Crystal record: SbBi3 (Im-3m)

SbBi3 was modelled from AsP3 (R3) by replacing As by Sb, then replacing P by Bi.

We optimised the atoms and lattice with plane-wave r2SCAN in VASP, keeping the symmetry. For comparison we relaxed it with PBEsol (VASP) and the machine-learned potential MACE-MPA-0.

Computing times, on virtual CPUs of a shared Intel Xeon server
Method | k-points | One run
r2SCAN (VASP) | 8×8×8 | 2.2 min on 1 CPU
PBEsol (VASP) | 8×8×8 | 55 s on 1 CPU
OFR2 (VASP) | 8×8×8 | 43 s on 1 CPU
LAK (VASP) | 8×8×8 | 3.8 min on 1 CPU
HSEsol (VASP) | 4×4×4 | 4.1 min on 6 CPUs
HSE06 (VASP) | 4×4×4 | 3.7 min on 6 CPUs
MACE-MPA-0 | n/a | under 1 s on 1 CPU
One run is the wall time to compute the 4-atom cell from scratch, at fixed geometry with those k-points, plus any analysis of its bands, orbitals and charges, which differs between methods.

A machine-learned potential finds that this structure, once disturbed, distorts and gains at least 60 meV per atom. Optical values are for the mean permittivity over polarisations, from direct transitions, broadened by 0.1 eV or more, and lack excitons, local fields and phonons. They have a k-mesh of their own (20×20×20), which can leave them a few per cent off. Free electrons have Gaussian fillings of 0.2 eV here, and an assumed damping of 0.1 eV. In tests on known metals, the reflectance of orange or red light was typically 5 points off, but up to 30 in coloured ones such as copper and gold. A good reflector's index mostly follows from the damping, and can be several times off. In tests on known crystals, the index and extinction at 193 nm were typically 0.1 off, and at times 0.6.

The crystal is cubic (Im-3m). Its primitive cell in extended XYZ format, in Å:
4
Lattice="4.5446 2.6238 1.8553 -4.5446 2.6238 1.8553 0 -5.2477 1.8553" pbc="T T T"
Bi 0 2.624 2.207
Bi 2.272 -1.312 2.207
Bi -2.272 -1.312 2.207
Sb 0 0 0.351

Formation energy (eV/atom): r2SCAN gives 0.079, PBEsol gives 0.041, MACE-MPA-0 gives 0.035
Volume per atom (Å³): r2SCAN gives 33.19, PBEsol gives 32.25, MACE-MPA-0 gives 33.83
Reflectance at 589 nm (%): r2SCAN gives 97.0, PBEsol gives 97.5
Refractive index at 589 nm: r2SCAN gives 0.23, PBEsol gives 0.19
Extinction coefficient at 193 nm: r2SCAN gives 2.02, PBEsol gives 2.36
Bulk modulus (GPa): MACE-MPA-0 gives 43

It has no band gap in r2SCAN. LAK in the program VASP disagrees on the extinction coefficient at 193 nm, giving 1.07.

At 0 K, PBEsol finds no imaginary vibration at the zone centre, though MACE-MPA-0 finds it unstable, with imaginary vibration at the zone centre (down to 63i cm⁻¹). In r2SCAN it is unstable against its elements.